Relaxed structures: Ti2N

The amount of Al in Ti2N was varied, by putting it in place of one Ti atom in cells of 30, 12 and 6 atoms. In each cell the atoms and the lattice relaxed.

Al substituting for Ti in Ti2N (I41/amd), 5% Al, relaxed in r2SCAN (our DFT code):
30
Lattice="-6.187 2.0589 4.407 -2.0625 -6.1773 4.407 6.187 -2.0589 4.407" pbc="T T T"
N -2.064 -0.003 2.215
Ti 0 0 2.387
Ti -2.058 -4.16 4.228
Ti -2.053 0.016 4.261
N 0 -4.125 4.406
N -4.134 0.005 4.4
Ti -4.125 -2.059 4.547
Ti -0.02 -2.077 4.535
N 0 0 4.485
Ti 4.117 -2.064 4.583
Ti -4.095 -4.118 6.443
Ti -4.155 0 6.443
Ti 0.007 -4.112 6.458
Ti 4.117 -4.124 6.458
Al 0 0 6.528
N 0.002 -6.174 6.622
N -4.125 -2.059 6.595
N 0.001 -2.005 6.582
Ti 2.067 -6.235 6.764
Ti -6.194 -2.117 6.756
Ti -2.055 -2.001 6.756
Ti 2.057 -2.002 6.764
Ti -4.125 -2.059 8.644
Ti -0.005 -2.017 8.635
Ti -0.01 -6.193 8.668
N 2.071 -6.182 8.807
N -2.062 -2.052 8.813
Ti -2.042 -4.101 8.942
Ti -6.179 -4.113 8.99
N -2.064 -4.173 10.989

Al substituting for Ti in Ti2N (I41/amd), 5% Al, relaxed in PBEsol (VASP):
30
Lattice="-6.1553 2.0498 4.3696 -2.052 -6.15 4.3696 6.1553 -2.0498 4.3696" pbc="T T T"
N -2.052 -0.001 2.196
Ti 0 0 2.364
Ti -2.048 -4.134 4.196
Ti -2.041 0.013 4.226
N 0 -4.108 4.366
N -4.11 0.003 4.363
N 0 0 4.441
Ti -4.104 -2.05 4.508
Ti -0.015 -2.068 4.496
Ti 4.1 -2.053 4.541
Ti -4.076 -4.099 6.391
Ti 0.009 -4.097 6.401
Ti 4.095 -4.103 6.401
Ti -4.131 -0.001 6.391
N -4.104 -2.05 6.539
N 0.002 -2.007 6.528
Al 0 0 6.484
N 0 -6.149 6.566
Ti 2.056 -6.203 6.705
Ti -6.162 -2.101 6.696
Ti -2.045 -1.999 6.696
Ti 2.048 -1.997 6.705
Ti -0.011 -6.163 8.596
Ti -4.104 -2.05 8.573
Ti -0.004 -2.016 8.566
N 2.058 -6.153 8.733
N -2.052 -2.042 8.736
Ti -6.151 -4.097 8.91
Ti -2.037 -4.082 8.866
N -2.053 -4.143 10.897

Al substituting for Ti in Ti2N (I41/amd), 5% Al, relaxed in HSE06 (our DFT code):
30
Lattice="-6.1485 2.0495 4.3901 -2.048 -6.1439 4.3901 6.1485 -2.0495 4.3901" pbc="T T T"
N -2.053 0.001 2.207
Ti 0 0 2.379
Ti -2.042 -4.133 4.204
Ti -2.037 0.015 4.236
N 0.002 -4.103 4.389
N -4.107 0.005 4.384
Ti -0.015 -2.067 4.528
Ti -4.098 -2.047 4.537
N 0 0 4.465
Ti 4.088 -2.056 4.574
Ti -4.07 -4.095 6.409
Ti 0.014 -4.095 6.424
Ti 4.087 -4.098 6.424
Ti -4.126 0.001 6.409
Al 0 0 6.509
N 0.005 -6.145 6.597
N -4.098 -2.047 6.568
N 0.003 -2 6.558
Ti 2.057 -6.202 6.747
Ti -6.157 -2.101 6.736
Ti -2.039 -1.993 6.736
Ti 2.043 -1.991 6.747
Ti -0.011 -6.159 8.626
Ti -4.098 -2.047 8.599
Ti -0.006 -2.011 8.594
N 2.059 -6.149 8.775
N -2.05 -2.041 8.779
Ti -2.033 -4.077 8.918
Ti -6.136 -4.088 8.964
N -2.051 -4.144 10.948

Al substituting for Ti in Ti2N (I41/amd), 12.5% Al, relaxed in r2SCAN (our DFT code):
12
Lattice="-2.0593 2.047 4.3876 2.0593 -2.047 4.3876 4.1172 4.0926 0" pbc="T T T"
Ti 2.059 2.046 2.047
Ti 0 0 2.336
Ti 2.043 -0.114 4.226
Ti 2.074 4.206 4.226
N 0 0 4.45
Ti 4.006 2.037 4.516
Ti 0.111 2.056 4.516
Al 0 0 6.497
N 0.01 1.989 6.558
N 4.107 2.103 6.558
Ti 2.059 2.046 6.726
N 2.059 2.046 8.771

Al substituting for Ti in Ti2N (I41/amd), 12.5% Al, relaxed in PBEsol (VASP):
12
Lattice="-2.0484 2.0421 4.3451 2.0484 -2.0421 4.3451 4.0982 4.0857 0" pbc="T T T"
Ti 2.049 2.043 2.023
Ti 0 0 2.315
Ti 2.032 -0.089 4.187
Ti 2.066 4.175 4.187
N 0 0 4.406
Ti 4.013 2.032 4.468
Ti 0.085 2.053 4.468
Al 0 0 6.451
N 0.007 1.999 6.494
N 4.092 2.086 6.494
Ti 2.049 2.043 6.655
N 2.049 2.043 8.684

Al substituting for Ti in Ti2N (I41/amd), 12.5% Al, relaxed in HSE06 (our DFT code):
12
Lattice="-2.0474 2.0395 4.3658 2.0474 -2.0395 4.3658 4.0903 4.0746 0" pbc="T T T"
Ti 2.045 2.037 2.028
Ti 0 0 2.326
Ti 2.028 -0.103 4.198
Ti 2.062 4.177 4.198
N 0 0 4.429
Ti 0.1 2.049 4.498
Ti 3.99 2.026 4.498
Al 0 0 6.475
N 0.009 1.99 6.524
N 4.081 2.085 6.524
Ti 2.045 2.037 6.696
N 2.045 2.037 8.728

Al substituting for Ti in Ti2N (I41/amd), 25% Al, relaxed in r2SCAN (our DFT code):
6
Lattice="0 -4.0913 0 -4.1101 0 0 2.0551 -2.0457 -4.328" pbc="T T T"
N 0 -4.091 -4.277
Ti 0 -2.046 -4.24
Al 0 -4.091 -2.215
N 0 -2.046 -2.211
Ti -2.055 -2.046 -2.061
Ti 0 -2.046 -0.144

Al substituting for Ti in Ti2N (I41/amd), 25% Al, relaxed in PBEsol (VASP):
6
Lattice="0 -4.1039 0 -4.0817 0 0 2.0409 -2.0519 -4.2813" pbc="T T T"
N 0 -4.104 -4.23
Ti 0 -2.052 -4.204
Al 0 -4.104 -2.182
N 0 -2.052 -2.191
Ti -2.041 -2.052 -2.036
Ti 0 -2.052 -0.141

Al substituting for Ti in Ti2N (I41/amd), 25% Al, relaxed in LDA (GPAW):
6
Lattice="0 -4.0726 0 -4.0591 0 0 2.0295 -2.0363 -4.246" pbc="T T T"
N 0 -4.073 -4.192
Ti 0 -2.036 -4.174
Al 0 -4.073 -2.165
N 0 -2.036 -2.173
Ti -2.03 -2.036 -2.018
Ti 0 -2.036 -0.139

Al substituting for Ti in Ti2N (I41/amd), 25% Al, relaxed in HSE06 (our DFT code):
6
Lattice="0 -4.0783 0 -4.0789 0 0 2.0395 -2.0392 -4.3182" pbc="T T T"
N 0 -4.078 -4.274
Ti 0 -2.039 -4.222
Al 0 -4.078 -2.203
N 0 -2.039 -2.206
Ti -2.039 -2.039 -2.06
Ti 0 -2.039 -0.149
